Relaxed structures: MgTiO3

The amount of Hf in MgTiO3 was varied, by putting it in place of one Ti atom in cells of 70, 40 and 20 atoms. In each cell the atoms and the lattice relaxed.

Hf substituting for Ti in MgTiO3 (R-3), 7.14% Hf, relaxed in HSE06:
{"group": "R3", "cell": {"a": 13.394, "c": 13.889}, "sites": [["Hf", "3a", 0, 0, 0.3568], ["Mg", "3a", 0, 0, 0.1418], ["Mg", "3a", 0, 0, 0.8551], ["Mg", "9b", 0.0481, 0.2381, 0.8116], ["Mg", "9b", 0.049, 0.2385, 0.5217], ["Mg", "9b", 0.1402, 0.7143, 0.1454], ["Mg", "9b", 0.1439, 0.7157, 0.8556], ["O", "9b", 0.0035, 0.3468, 0.5871], ["O", "9b", 0.015, 0.6804, 0.7468], ["O", "9b", 0.0329, 0.5597, 0.92], ["O", "9b", 0.0362, 0.9071, 0.746], ["O", "9b", 0.0457, 0.8907, 0.0796], ["O", "9b", 0.0483, 0.5846, 0.2548], ["O", "9b", 0.0598, 0.5694, 0.5876], ["O", "9b", 0.0664, 0.9098, 0.4152], ["O", "9b", 0.1305, 0.3822, 0.0792], ["O", "9b", 0.1316, 0.0334, 0.2524], ["O", "9b", 0.1424, 0.3718, 0.4108], ["O", "9b", 0.1436, 0.0618, 0.5859], ["O", "9b", 0.1543, 0.0459, 0.9208], ["O", "9b", 0.1565, 0.3933, 0.7462], ["Ti", "3a", 0, 0, 0.6442], ["Ti", "9b", 0.0477, 0.2382, 0.0222], ["Ti", "9b", 0.0508, 0.2437, 0.3115], ["Ti", "9b", 0.1424, 0.7122, 0.3553], ["Ti", "9b", 0.1436, 0.7141, 0.6451]]}

Hf substituting for Ti in MgTiO3 (R-3), 7.14% Hf, relaxed in PBEsol:
{"group": "R3", "cell": {"a": 13.411, "c": 13.878}, "sites": [["Hf", "3a", 0, 0, 0.3571], ["Mg", "3a", 0, 0, 0.142], ["Mg", "3a", 0, 0, 0.855], ["Mg", "9b", 0.0482, 0.2381, 0.8118], ["Mg", "9b", 0.0489, 0.2385, 0.5216], ["Mg", "9b", 0.1404, 0.7144, 0.1454], ["Mg", "9b", 0.1439, 0.7155, 0.8555], ["O", "9b", 0.0037, 0.347, 0.5867], ["O", "9b", 0.015, 0.6803, 0.7472], ["O", "9b", 0.0328, 0.5599, 0.9196], ["O", "9b", 0.0362, 0.9073, 0.7464], ["O", "9b", 0.0456, 0.8905, 0.0801], ["O", "9b", 0.0486, 0.5847, 0.2545], ["O", "9b", 0.0597, 0.5693, 0.5872], ["O", "9b", 0.0661, 0.9099, 0.4153], ["O", "9b", 0.1306, 0.3825, 0.0796], ["O", "9b", 0.1311, 0.0334, 0.2519], ["O", "9b", 0.1421, 0.3715, 0.4113], ["O", "9b", 0.1438, 0.0618, 0.5856], ["O", "9b", 0.1542, 0.0457, 0.9204], ["O", "9b", 0.1566, 0.3932, 0.7466], ["Ti", "3a", 0, 0, 0.6438], ["Ti", "9b", 0.0477, 0.2383, 0.0227], ["Ti", "9b", 0.0507, 0.2434, 0.311], ["Ti", "9b", 0.1424, 0.7123, 0.3557], ["Ti", "9b", 0.1435, 0.7141, 0.6446]]}

Hf substituting for Ti in MgTiO3 (R-3), 7.14% Hf, relaxed in r2SCAN:
{"group": "R3", "cell": {"a": 13.42, "c": 13.899}, "sites": [["Hf", "3a", 0, 0, 0.3572], ["Mg", "3a", 0, 0, 0.1424], ["Mg", "3a", 0, 0, 0.8545], ["Mg", "9b", 0.0481, 0.2381, 0.8122], ["Mg", "9b", 0.049, 0.2385, 0.5211], ["Mg", "9b", 0.1404, 0.7142, 0.1459], ["Mg", "9b", 0.1439, 0.7156, 0.855], ["O", "9b", 0.0037, 0.3467, 0.5866], ["O", "9b", 0.0147, 0.6798, 0.7473], ["O", "9b", 0.0332, 0.5603, 0.9195], ["O", "9b", 0.0367, 0.9074, 0.7465], ["O", "9b", 0.0454, 0.8909, 0.0801], ["O", "9b", 0.0487, 0.5844, 0.2544], ["O", "9b", 0.0592, 0.5691, 0.5871], ["O", "9b", 0.0658, 0.9096, 0.4154], ["O", "9b", 0.1311, 0.3826, 0.0797], ["O", "9b", 0.1315, 0.034, 0.2519], ["O", "9b", 0.142, 0.3717, 0.4114], ["O", "9b", 0.1439, 0.0615, 0.5855], ["O", "9b", 0.1538, 0.0456, 0.9203], ["O", "9b", 0.1562, 0.3927, 0.7467], ["Ti", "3a", 0, 0, 0.6435], ["Ti", "9b", 0.0477, 0.2383, 0.023], ["Ti", "9b", 0.0507, 0.2434, 0.3108], ["Ti", "9b", 0.1424, 0.7123, 0.3561], ["Ti", "9b", 0.1435, 0.7141, 0.6443]]}

Hf substituting for Ti in MgTiO3 (R-3), 7.14% Hf, relaxed in HISS:
{"group": "R3", "cell": {"a": 13.352, "c": 13.834}, "sites": [["Hf", "3a", 0, 0, 0.6434], ["Mg", "3a", 0, 0, 0.1446], ["Mg", "3a", 0, 0, 0.8583], ["Mg", "9b", 0.0477, 0.8067, 0.5215], ["Mg", "9b", 0.049, 0.8106, 0.8108], ["Mg", "9b", 0.1435, 0.4286, 0.8553], ["Mg", "9b", 0.1438, 0.4281, 0.1447], ["O", "9b", 0.0013, 0.6528, 0.5868], ["O", "9b", 0.0137, 0.337, 0.746], ["O", "9b", 0.0332, 0.1316, 0.7475], ["O", "9b", 0.0385, 0.4757, 0.9228], ["O", "9b", 0.0458, 0.1544, 0.0789], ["O", "9b", 0.0489, 0.4636, 0.2545], ["O", "9b", 0.0601, 0.49, 0.5874], ["O", "9b", 0.062, 0.1435, 0.4139], ["O", "9b", 0.1289, 0.0929, 0.2543], ["O", "9b", 0.1302, 0.7487, 0.0783], ["O", "9b", 0.1398, 0.7738, 0.4131], ["O", "9b", 0.1552, 0.1094, 0.9206], ["O", "9b", 0.1568, 0.0902, 0.585], ["O", "9b", 0.1572, 0.7639, 0.7455], ["Ti", "3a", 0, 0, 0.3552], ["Ti", "9b", 0.0456, 0.8091, 0.312], ["Ti", "9b", 0.0475, 0.8102, 0.021], ["Ti", "9b", 0.1403, 0.423, 0.3547], ["Ti", "9b", 0.1429, 0.4285, 0.645]]}

Hf substituting for Ti in MgTiO3 (R-3), 12.5% Hf, relaxed in HSE06:
{"group": "R3", "cell": {"a": 10.155, "c": 13.907}, "sites": [["Hf", "3a", 0, 0, 0.6434], ["Mg", "3a", 0, 0, 0.1449], ["Mg", "3a", 0, 0, 0.8581], ["Mg", "9b", 0.0033, 0.5003, 0.8545], ["Mg", "9b", 0.1668, 0.3338, 0.4781], ["O", "9b", 0.009, 0.3218, 0.0792], ["O", "9b", 0.0096, 0.8238, 0.0797], ["O", "9b", 0.0149, 0.8514, 0.7477], ["O", "9b", 0.0185, 0.6748, 0.5878], ["O", "9b", 0.022, 0.1892, 0.5844], ["O", "9b", 0.1575, 0.4849, 0.5887], ["O", "9b", 0.158, 0.0129, 0.2537], ["O", "9b", 0.1747, 0.1547, 0.4129], ["Ti", "3a", 0, 0, 0.355], ["Ti", "9b", 0.1657, 0.8314, 0.9778], ["Ti", "9b", 0.1674, 0.339, 0.6884]]}

Hf substituting for Ti in MgTiO3 (R-3), 12.5% Hf, relaxed in PBEsol:
{"group": "R3", "cell": {"a": 10.165, "c": 13.894}, "sites": [["Hf", "3a", 0, 0, 0.643], ["Mg", "3a", 0, 0, 0.145], ["Mg", "3a", 0, 0, 0.8577], ["Mg", "9b", 0.0031, 0.5005, 0.8544], ["Mg", "9b", 0.1669, 0.3339, 0.4781], ["O", "9b", 0.0094, 0.3221, 0.0796], ["O", "9b", 0.0098, 0.8239, 0.08], ["O", "9b", 0.0147, 0.8519, 0.7481], ["O", "9b", 0.0187, 0.6752, 0.5874], ["O", "9b", 0.0218, 0.1887, 0.5843], ["O", "9b", 0.1575, 0.4845, 0.5882], ["O", "9b", 0.1578, 0.0126, 0.2533], ["O", "9b", 0.175, 0.155, 0.4133], ["Ti", "3a", 0, 0, 0.3555], ["Ti", "9b", 0.1658, 0.8315, 0.9774], ["Ti", "9b", 0.1673, 0.3387, 0.6888]]}

Hf substituting for Ti in MgTiO3 (R-3), 12.5% Hf, relaxed in r2SCAN:
{"group": "R3", "cell": {"a": 10.172, "c": 13.915}, "sites": [["Hf", "3a", 0, 0, 0.6429], ["Mg", "3a", 0, 0, 0.1455], ["Mg", "3a", 0, 0, 0.8573], ["Mg", "9b", 0.003, 0.5002, 0.854], ["Mg", "9b", 0.1669, 0.3339, 0.4786], ["O", "9b", 0.0092, 0.3225, 0.0797], ["O", "9b", 0.0097, 0.8244, 0.0801], ["O", "9b", 0.014, 0.8513, 0.7481], ["O", "9b", 0.018, 0.6751, 0.5872], ["O", "9b", 0.0213, 0.1885, 0.5842], ["O", "9b", 0.1578, 0.0121, 0.2532], ["O", "9b", 0.158, 0.485, 0.5881], ["O", "9b", 0.175, 0.1554, 0.4134], ["Ti", "3a", 0, 0, 0.3557], ["Ti", "9b", 0.1657, 0.8315, 0.9771], ["Ti", "9b", 0.1673, 0.3387, 0.6891]]}

Hf substituting for Ti in MgTiO3 (R-3), 12.5% Hf, relaxed in HISS:
{"group": "R3", "cell": {"a": 10.123, "c": 13.852}, "sites": [["Hf", "3a", 0, 0, 0.6436], ["Mg", "3a", 0, 0, 0.1447], ["Mg", "3a", 0, 0, 0.8581], ["Mg", "9b", 0.0035, 0.5005, 0.8547], ["Mg", "9b", 0.1668, 0.3339, 0.4777], ["O", "9b", 0.0092, 0.3216, 0.0789], ["O", "9b", 0.0098, 0.8237, 0.0795], ["O", "9b", 0.0152, 0.8516, 0.7476], ["O", "9b", 0.0188, 0.675, 0.5882], ["O", "9b", 0.0222, 0.1895, 0.5846], ["O", "9b", 0.1575, 0.4848, 0.5889], ["O", "9b", 0.1579, 0.0131, 0.254], ["O", "9b", 0.1747, 0.1545, 0.4128], ["Ti", "3a", 0, 0, 0.3545], ["Ti", "9b", 0.1658, 0.8316, 0.9784], ["Ti", "9b", 0.1676, 0.3391, 0.6878]]}

Hf substituting for Ti in MgTiO3 (R-3), 25% Hf, relaxed in HSE06:
20
Lattice="-5.1109 0 0 -2.5554 -4.4261 0 -2.5554 -1.4754 9.2826" pbc="T T T"
Ti -2.555 -1.475 0.306
O -5.801 -4.377 1.14
O -3.531 -2.835 1.14
O -6.001 -1.64 1.14
Mg -7.666 -4.426 2.023
Mg -5.111 -2.951 2.677
O -4.115 -4.531 3.541
O -6.978 -3.023 3.541
O -4.24 -1.298 3.541
Ti -2.555 -1.475 4.328
Ti -7.666 -4.426 4.939
O -5.99 -4.605 5.734
O -3.239 -2.885 5.734
O -6.104 -1.363 5.734
Mg -5.111 -2.951 6.665
Mg -2.555 -1.475 7.225
O -4.377 -4.268 8.156
O -6.619 -2.928 8.156
O -4.337 -1.656 8.156
Hf -7.666 -4.426 8.948

Hf substituting for Ti in MgTiO3 (R-3), 25% Hf, relaxed in PBEsol:
20
Lattice="-5.1147 0 0 -2.5573 -4.4294 0 -2.5573 -1.4765 9.272" pbc="T T T"
Ti -2.557 -1.476 0.31
O -5.803 -4.375 1.145
O -3.539 -2.838 1.145
O -6.002 -1.645 1.145
Mg -7.672 -4.429 2.021
Mg -5.115 -2.953 2.672
O -4.116 -4.534 3.53
O -6.983 -3.028 3.53
O -4.245 -1.297 3.53
Ti -2.557 -1.476 4.317
Ti -7.672 -4.429 4.94
O -5.99 -4.607 5.732
O -3.244 -2.884 5.732
O -6.11 -1.368 5.732
Mg -5.115 -2.953 6.656
Mg -2.557 -1.476 7.215
O -4.377 -4.271 8.145
O -6.625 -2.933 8.145
O -4.342 -1.655 8.145
Hf -7.672 -4.429 8.934

Hf substituting for Ti in MgTiO3 (R-3), 25% Hf, relaxed in r2SCAN:
20
Lattice="-5.1179 0 0 -2.5589 -4.4322 0 -2.5589 -1.4774 9.2876" pbc="T T T"
Ti -2.559 -1.477 0.314
O -5.813 -4.378 1.146
O -3.538 -2.846 1.146
O -6.002 -1.641 1.146
Mg -7.677 -4.432 2.032
Mg -5.118 -2.955 2.67
O -4.122 -4.532 3.535
O -6.982 -3.029 3.535
O -4.25 -1.304 3.535
Ti -2.559 -1.477 4.321
Ti -7.677 -4.432 4.952
O -5.992 -4.606 5.744
O -3.251 -2.887 5.744
O -6.111 -1.372 5.744
Mg -5.118 -2.955 6.675
Mg -2.559 -1.477 7.224
O -4.38 -4.278 8.156
O -6.633 -2.933 8.156
O -4.341 -1.654 8.156
Hf -7.677 -4.432 8.947

Hf substituting for Ti in MgTiO3 (R-3), 25% Hf, relaxed in HISS:
20
Lattice="-5.0958 0 0 -2.5479 -4.4131 0 -2.5479 -1.471 9.246" pbc="T T T"
Ti -2.548 -1.471 0.299
O -5.782 -4.364 1.134
O -3.521 -2.825 1.134
O -5.985 -1.637 1.134
Mg -7.644 -4.413 2.01
Mg -5.096 -2.942 2.668
O -4.101 -4.519 3.531
O -6.959 -3.015 3.531
O -4.228 -1.292 3.531
Ti -2.548 -1.471 4.32
Ti -7.644 -4.413 4.91
O -5.973 -4.594 5.708
O -3.227 -2.875 5.708
O -6.088 -1.357 5.708
Mg -5.096 -2.942 6.633
Mg -2.548 -1.471 7.199
O -4.367 -4.254 8.127
O -6.597 -2.917 8.127
O -4.324 -1.655 8.127
Hf -7.644 -4.413 8.916
